Relaxed structures: K2AlF5

In K2AlF5, one Al atom in 4 was replaced by Si, Cd or Hg. All runs used one cell of 32 atoms, in which the atoms and the lattice relaxed.

K2AlF5 (P4/mmm), relaxed in PBEsol (GPAW):
{"group": "P4/mmm", "cell": {"a": 5.898, "c": 3.714}, "sites": [["Al", "1a", 0, 0, 0], ["F", "1b", 0, 0, 0.5], ["F", "4j", 0.2162, 0.2162, 0], ["K", "2e", 0, 0.5, 0.5]]}

Si substituting for Al in K2AlF5 (P4/mmm), 1 in 4, spin-polarized, relaxed in PBEsol (GPAW):
{"group": "I4/mmm", "cell": {"a": 8.531, "c": 14.962}, "sites": [["Al", "2b", 0, 0, 0.5], ["Al", "4e", 0, 0, 0.249], ["F", "4e", 0, 0, 0.1177], ["F", "4e", 0, 0, 0.3734], ["F", "8i", 0, 0.1997, 0], ["F", "8j", 0, 0.2114, 0.5], ["F", "16n", 0, 0.2105, 0.2455], ["K", "16m", 0.2439, 0.2439, 0.3716], ["Si", "2a", 0, 0, 0]]}

Hg substituting for Al in K2AlF5 (P4/mmm), 1 in 4, spin-polarized, relaxed in PBEsol (GPAW):
{"group": "I4/mmm", "cell": {"a": 8.34, "c": 15.674}, "sites": [["Al", "2b", 0, 0, 0.5], ["Al", "4e", 0, 0, 0.2616], ["F", "4e", 0, 0, 0.1466], ["F", "4e", 0, 0, 0.3808], ["F", "8i", 0, 0.2498, 0], ["F", "8j", 0, 0.2162, 0.5], ["F", "16n", 0, 0.2174, 0.2631], ["Hg", "2a", 0, 0, 0], ["K", "16m", 0.2481, 0.2481, 0.3722]]}
